Sr4AlSbO8 (C2/m)

This crystal was derived from Sr4AlTaO8 (C2/m; itself made from Sr2VO4 by substitution) by replacing Ta by Sb.

Structure relaxed by PBE in a DFT program. Also run on that structure: the hybrid HSE06. Relaxed separately: the machine-learned potential PET-MAD-S 1.6 and r2SCAN.

Computing times, on virtual CPUs of a shared Intel Xeon (Granite Rapids) server
Method | k-points | One run
PBE | 7×7×3 | 37 s on 1 CPU
r2SCAN | 7×7×3 | 52 s on 1 CPU
HSE06 | 4×4×2 | 5.4 min on 1 CPU
PET-MAD-S 1.6 | n/a | under 1 s on 1 CPU
One run is the wall time to compute the 14-atom cell from scratch, at fixed geometry with those k-points, plus any analysis of its bands, orbitals and charges, which differs between methods.

Property | Method and value
Band gap (eV) | PBE gives 2.54, HSE06 gives 4.07, r2SCAN gives 3.49
Formation energy (eV/atom) | PBE gives −2.564, r2SCAN gives −2.856
Volume per atom (Å³) | PBE gives 14.04, PET-MAD-S 1.6 gives 13.65, r2SCAN gives 13.62
Bulk modulus (GPa) | PBE gives 112, PET-MAD-S 1.6 gives 123
Harmonic-mean electron mass (m_e) | PBE gives 0.481, r2SCAN gives 0.500
Harmonic-mean hole mass (m_e) | PBE gives 2.68

In PBE the gap is indirect; the valence edge is mainly O p; the conduction edge is mainly O p and Sb s.

At 0 K, PBE finds no imaginary vibration at the zone centre, though PET-MAD-S 1.6 finds it unstable, with imaginary vibration in a supercell of 56 atoms (down to 53i cm⁻¹).

The crystal is monoclinic (C2/m). Its primitive cell in extended XYZ format, in Å:
14
Lattice="6.5883 -1.9785 -0.0889 6.5883 1.9785 -0.0889 -2.2622 0 7.5725" pbc="T T T"
O 10.149 0 3.001
O 1.9 0 0.54
O 6.588 0 -0.089
O -0.521 0 1.893
O 9.014 0 6.855
O 0.765 0 4.394
O 5.457 0 3.697
O 11.435 0 5.502
Al 0 0 0
Sr 7.831 0 2.157
Sr 4.322 0 1.133
Sr 6.592 0 6.262
Sr 3.083 0 5.238
Sb -1.131 0 3.786

Al has 6 O at 1.96 to 1.98 Å; Sb has 6 O at 1.98 to 1.99 Å.